Relaxed structures: TiNi5

Biaxial strain was applied to TiNi5 in the (001) plane. Positive strain is tensile. The atoms and the rest of the lattice relaxed, so that the only stress is the imposed one.

TiNi5 (Cmmm), relaxed in PBEsol:
{"group": "Cmmm", "cell": {"a": 3.521, "b": 10.531, "c": 3.549}, "sites": [["Ni", "2c", 0, 0.5, 0.5], ["Ni", "4i", 0, 0.333, 0], ["Ni", "4j", 0, 0.1701, 0.5], ["Ti", "2a", 0, 0, 0]]}

TiNi5 (Cmmm), relaxed in r2SCAN+rVV10:
{"group": "Cmmm", "cell": {"a": 3.518, "b": 10.533, "c": 3.55}, "sites": [["Ni", "2c", 0, 0.5, 0.5], ["Ni", "4i", 0, 0.3328, 0], ["Ni", "4j", 0, 0.1704, 0.5], ["Ti", "2a", 0, 0, 0]]}

TiNi5 (Cmmm), relaxed in HSE06:
{"group": "Cmmm", "cell": {"a": 3.553, "b": 10.463, "c": 3.569}, "sites": [["Ni", "2c", 0, 0.5, 0.5], ["Ni", "4i", 0, 0.334, 0], ["Ni", "4j", 0, 0.169, 0.5], ["Ti", "2a", 0, 0, 0]]}

TiNi5 (Cmmm), -1.5% biaxial strain in the (001) plane, relaxed in r2SCAN:
{"group": "Cmmm", "cell": {"a": 3.477, "b": 10.407, "c": 3.628}, "sites": [["Ni", "2c", 0, 0.5, 0.5], ["Ni", "4i", 0, 0.3328, 0], ["Ni", "4j", 0, 0.1703, 0.5], ["Ti", "2a", 0, 0, 0]]}

TiNi5 (Cmmm), -1.5% biaxial strain in the (001) plane, relaxed in PBEsol:
{"group": "Cmmm", "cell": {"a": 3.468, "b": 10.373, "c": 3.613}, "sites": [["Ni", "2c", 0, 0.5, 0.5], ["Ni", "4i", 0, 0.3329, 0], ["Ni", "4j", 0, 0.17, 0.5], ["Ti", "2a", 0, 0, 0]]}

TiNi5 (Cmmm), -1.5% biaxial strain in the (001) plane, relaxed in r2SCAN+rVV10:
{"group": "Cmmm", "cell": {"a": 3.465, "b": 10.375, "c": 3.616}, "sites": [["Ni", "2c", 0, 0.5, 0.5], ["Ni", "4i", 0, 0.3327, 0], ["Ni", "4j", 0, 0.1703, 0.5], ["Ti", "2a", 0, 0, 0]]}

TiNi5 (Cmmm), -1.5% biaxial strain in the (001) plane, relaxed in HSE06:
{"group": "Cmmm", "cell": {"a": 3.5, "b": 10.307, "c": 3.631}, "sites": [["Ni", "2c", 0, 0.5, 0.5], ["Ni", "4i", 0, 0.334, 0], ["Ni", "4j", 0, 0.1691, 0.5], ["Ti", "2a", 0, 0, 0]]}

TiNi5 (Cmmm), -0.75% biaxial strain in the (001) plane, relaxed in r2SCAN:
{"group": "Cmmm", "cell": {"a": 3.503, "b": 10.486, "c": 3.595}, "sites": [["Ni", "2c", 0, 0.5, 0.5], ["Ni", "4i", 0, 0.3328, 0], ["Ni", "4j", 0, 0.1703, 0.5], ["Ti", "2a", 0, 0, 0]]}

TiNi5 (Cmmm), -0.75% biaxial strain in the (001) plane, relaxed in PBEsol:
{"group": "Cmmm", "cell": {"a": 3.495, "b": 10.452, "c": 3.581}, "sites": [["Ni", "2c", 0, 0.5, 0.5], ["Ni", "4i", 0, 0.3329, 0], ["Ni", "4j", 0, 0.17, 0.5], ["Ti", "2a", 0, 0, 0]]}

TiNi5 (Cmmm), -0.75% biaxial strain in the (001) plane, relaxed in r2SCAN+rVV10:
{"group": "Cmmm", "cell": {"a": 3.492, "b": 10.454, "c": 3.583}, "sites": [["Ni", "2c", 0, 0.5, 0.5], ["Ni", "4i", 0, 0.3327, 0], ["Ni", "4j", 0, 0.1703, 0.5], ["Ti", "2a", 0, 0, 0]]}

TiNi5 (Cmmm), -0.75% biaxial strain in the (001) plane, relaxed in HSE06:
{"group": "Cmmm", "cell": {"a": 3.526, "b": 10.385, "c": 3.6}, "sites": [["Ni", "2c", 0, 0.5, 0.5], ["Ni", "4i", 0, 0.334, 0], ["Ni", "4j", 0, 0.1691, 0.5], ["Ti", "2a", 0, 0, 0]]}

TiNi5 (Cmmm), +0.75% biaxial strain in the (001) plane, relaxed in r2SCAN:
{"group": "Cmmm", "cell": {"a": 3.556, "b": 10.645, "c": 3.529}, "sites": [["Ni", "2c", 0, 0.5, 0.5], ["Ni", "4i", 0, 0.333, 0], ["Ni", "4j", 0, 0.1703, 0.5], ["Ti", "2a", 0, 0, 0]]}

TiNi5 (Cmmm), +0.75% biaxial strain in the (001) plane, relaxed in PBEsol:
{"group": "Cmmm", "cell": {"a": 3.548, "b": 10.61, "c": 3.517}, "sites": [["Ni", "2c", 0, 0.5, 0.5], ["Ni", "4i", 0, 0.3331, 0], ["Ni", "4j", 0, 0.1701, 0.5], ["Ti", "2a", 0, 0, 0]]}

TiNi5 (Cmmm), +0.75% biaxial strain in the (001) plane, relaxed in r2SCAN+rVV10:
{"group": "Cmmm", "cell": {"a": 3.544, "b": 10.612, "c": 3.517}, "sites": [["Ni", "2c", 0, 0.5, 0.5], ["Ni", "4i", 0, 0.3329, 0], ["Ni", "4j", 0, 0.1704, 0.5], ["Ti", "2a", 0, 0, 0]]}

TiNi5 (Cmmm), +0.75% biaxial strain in the (001) plane, relaxed in HSE06:
{"group": "Cmmm", "cell": {"a": 3.58, "b": 10.542, "c": 3.538}, "sites": [["Ni", "2c", 0, 0.5, 0.5], ["Ni", "4i", 0, 0.3341, 0], ["Ni", "4j", 0, 0.1689, 0.5], ["Ti", "2a", 0, 0, 0]]}

TiNi5 (Cmmm), +1.5% biaxial strain in the (001) plane, relaxed in r2SCAN:
{"group": "Cmmm", "cell": {"a": 3.583, "b": 10.724, "c": 3.496}, "sites": [["Ni", "2c", 0, 0.5, 0.5], ["Ni", "4i", 0, 0.3331, 0], ["Ni", "4j", 0, 0.1704, 0.5], ["Ti", "2a", 0, 0, 0]]}

TiNi5 (Cmmm), +1.5% biaxial strain in the (001) plane, relaxed in PBEsol:
{"group": "Cmmm", "cell": {"a": 3.574, "b": 10.689, "c": 3.485}, "sites": [["Ni", "2c", 0, 0.5, 0.5], ["Ni", "4i", 0, 0.3332, 0], ["Ni", "4j", 0, 0.1701, 0.5], ["Ti", "2a", 0, 0, 0]]}

TiNi5 (Cmmm), +1.5% biaxial strain in the (001) plane, relaxed in r2SCAN+rVV10:
{"group": "Cmmm", "cell": {"a": 3.571, "b": 10.691, "c": 3.485}, "sites": [["Ni", "2c", 0, 0.5, 0.5], ["Ni", "4i", 0, 0.333, 0], ["Ni", "4j", 0, 0.1704, 0.5], ["Ti", "2a", 0, 0, 0]]}

TiNi5 (Cmmm), +1.5% biaxial strain in the (001) plane, relaxed in HSE06:
{"group": "Cmmm", "cell": {"a": 3.606, "b": 10.621, "c": 3.507}, "sites": [["Ni", "2c", 0, 0.5, 0.5], ["Ni", "4i", 0, 0.3342, 0], ["Ni", "4j", 0, 0.1688, 0.5], ["Ti", "2a", 0, 0, 0]]}

TiNi5 (Cmmm), +1.5% biaxial strain in the (001) plane, other dimensions held, relaxed in r2SCAN:
{"group": "Cmmm", "cell": {"a": 3.583, "b": 10.724, "c": 3.562}, "sites": [["Ni", "2c", 0, 0.5, 0.5], ["Ni", "4i", 0, 0.3332, 0], ["Ni", "4j", 0, 0.1704, 0.5], ["Ti", "2a", 0, 0, 0]]}

TiNi5 (Cmmm), +1.5% biaxial strain in the (001) plane, other dimensions held, relaxed in PBEsol:
{"group": "Cmmm", "cell": {"a": 3.574, "b": 10.689, "c": 3.549}, "sites": [["Ni", "2c", 0, 0.5, 0.5], ["Ni", "4i", 0, 0.3333, 0], ["Ni", "4j", 0, 0.1701, 0.5], ["Ti", "2a", 0, 0, 0]]}

TiNi5 (Cmmm), +1.5% biaxial strain in the (001) plane, other dimensions held, relaxed in r2SCAN+rVV10:
{"group": "Cmmm", "cell": {"a": 3.571, "b": 10.691, "c": 3.55}, "sites": [["Ni", "2c", 0, 0.5, 0.5], ["Ni", "4i", 0, 0.333, 0], ["Ni", "4j", 0, 0.1704, 0.5], ["Ti", "2a", 0, 0, 0]]}

TiNi5 (Cmmm), +1.5% biaxial strain in the (001) plane, other dimensions held, relaxed in HSE06:
{"group": "Cmmm", "cell": {"a": 3.606, "b": 10.621, "c": 3.569}, "sites": [["Ni", "2c", 0, 0.5, 0.5], ["Ni", "4i", 0, 0.3344, 0], ["Ni", "4j", 0, 0.1688, 0.5], ["Ti", "2a", 0, 0, 0]]}
